Crystal record: In12C2P3N (P1)

This crystal was modelled from Sc6CN2 (C2/m) by replacing Sc by In, then replacing 75% of the N by P in an ordered pattern.

The geometry is from r2SCAN (our DFT code, 500 eV cutoff). Values from PBEsol (our DFT code) follow a separate relaxation.

Computing times, on virtual CPUs of a shared AMD EPYC server
Method | k-points | One run
r2SCAN (our DFT code) | 6×5×4 | 3.1 min on 2 CPUs
r2SCAN (VASP) | 6×5×4 | not given
PBEsol (our DFT code) | 6×5×4 | 2.4 min on 2 CPUs
HSE06 (our DFT code) | 6×5×4 | 2.4 min on 12 CPUs
One run is the wall time to compute the 18-atom cell from scratch, at fixed geometry with those k-points, plus any analysis of its bands, orbitals and charges, which differs between methods.

The formation energy's elemental references include diamond-cubic C and orthorhombic P. The density of states is a broadened average over interpolated bands, and can be 20% or more from the value at the Fermi level itself.

The crystal is triclinic (P1). Its primitive cell in POSCAR format:
In12C2P3N
1.0
-6.0693 -1.8639 -0.1831
0.0064 7.4412 -0.0169
1.0914 0.0181 -8.1671
C P N In
2 3 1 12
Direct
0.0045 0.9929 0.9948
0.991 0.5062 0.9925
0.3433 0.8296 0.3353
0.3269 0.3376 0.3333
0.6633 0.1664 0.6655
0.6659 0.6672 0.6742
0.6269 0.8866 0.876
0.6225 0.4258 0.8731
0.3833 0.0948 0.1092
0.3646 0.594 0.1007
0.7536 0.9092 0.4731
0.7547 0.4667 0.4692
0.2416 0.0585 0.5429
0.2885 0.572 0.5722
0.9262 0.7291 0.1805
0.904 0.229 0.175
0.08 0.2705 0.8247
0.0593 0.7641 0.8078

Property | Method and value
Formation energy (eV/atom) | r2SCAN gives 0.235, PBEsol gives 0.307
Volume per atom (Å³) | r2SCAN gives 20.57, PBEsol gives 20.11
Density of states within 0.4 eV of E_F (states/eV per atom) | r2SCAN gives 0.24, PBEsol gives 0.27

It has no band gap in r2SCAN, and the states at the Fermi level are mainly In p and In s. It has none in HSE06 either.

At 0 K, the machine-learned potential PET-MAD-S 1.6 finds no imaginary vibration in a supercell of 36 atoms. In r2SCAN it is unstable against its elements.